Li2CrI4 (C2/m)

This crystal was built from Li2CrCl4 (C2/m) by replacing Cl by I.

HSE06: hybrid DFT (VASP), gave the structure
r2SCAN: meta-GGA DFT (VASP), relaxed for itself
SevenNet-l3i5: machine-learned potential, relaxed for itself
PBEsol: plane-wave DFT (VASP), relaxed for itself

Computing times, on virtual CPUs of a shared Intel Xeon server
Method | k-points | One run
HSE06 (VASP) | 2×2×2 | not given
PBEsol (VASP) | 6×6×6 | not given
r2SCAN (VASP) | 6×6×6 | not given
SevenNet-l3i5 | n/a | under 1 s on 1 CPU
PBEsol+DMFT (w2dynamics) | 8×6×6 | 12 min on 8 CPUs
One run is the wall time to compute the 14-atom cell from scratch, at fixed geometry with those k-points, plus any analysis of its bands, orbitals and charges, which differs between methods. Semilocal runs correct the energies, forces and stresses of HSE06 (VASP) for a coarse k-mesh, and a single run's time leaves them out. DMFT's k-points and times are for primitive cells, which can have fewer atoms, and one run covers its bands and all the iterations of its loop.

Spin-orbit coupling is left out of the properties listed below, though the crystal holds I. The formation energy's elemental references include the I2 molecule. The HSE06 k-mesh is coarse, which can put its gap about 0.1 eV off. Bulk Li2CrI4 was computed with one antiparallel order, which can lower its symmetry. At its relaxed geometry under PBEsol, the parallel order ends within 15 meV per magnetic atom, so the true order is left open.

The crystal is monoclinic, C2/m (No. 12), with a = 8.634 Å, b = 11.665 Å, c = 4.292 Å, β = 93.3°. Its sites are Li 4e (1/4, 1/4, 0); I 4h (0, 0.2384, 1/2), 4i (0.759, 0, 0.047); Cr 2c (0, 0, 1/2). Li has 6 I at 2.92 to 3.13 Å; Cr has 6 I at 2.76 to 3.22 Å.

Method | Band gap (eV) | Formation energy (eV/atom) | Volume per atom (Å³) | Bulk modulus (GPa)
HSE06 | 2.41 | −1.156 | 30.82 | n/a
r2SCAN | 0.69 | −1.183 | 30.47 | n/a
SevenNet-l3i5 | n/a | −0.930 | 31.47 | 15
PBEsol | 0.13 | −0.960 | 28.53 | n/a

In HSE06 the gap is indirect; the valence edge is mainly Cr d and I p. OFR2 in the program VASP has no result, as it failed a test of convergence. Dynamical mean-field theory (PBEsol+DMFT in w2dynamics; U = 5.7 eV and J = 0.7 eV on Cr d; a static U of 3 eV on I p) describes the paramagnet at 600 K. Such results depend on U and J, and a gap is typically 0.6 eV off. The paramagnet is an insulator, whose states are 59% Cr d just below the gap and 66% just above. It has a gap of about 1.4 eV and unscreened d moments of up to 4.1 μB.

At 0 K, SevenNet-l3i5 finds a vibration that is very soft or unstable.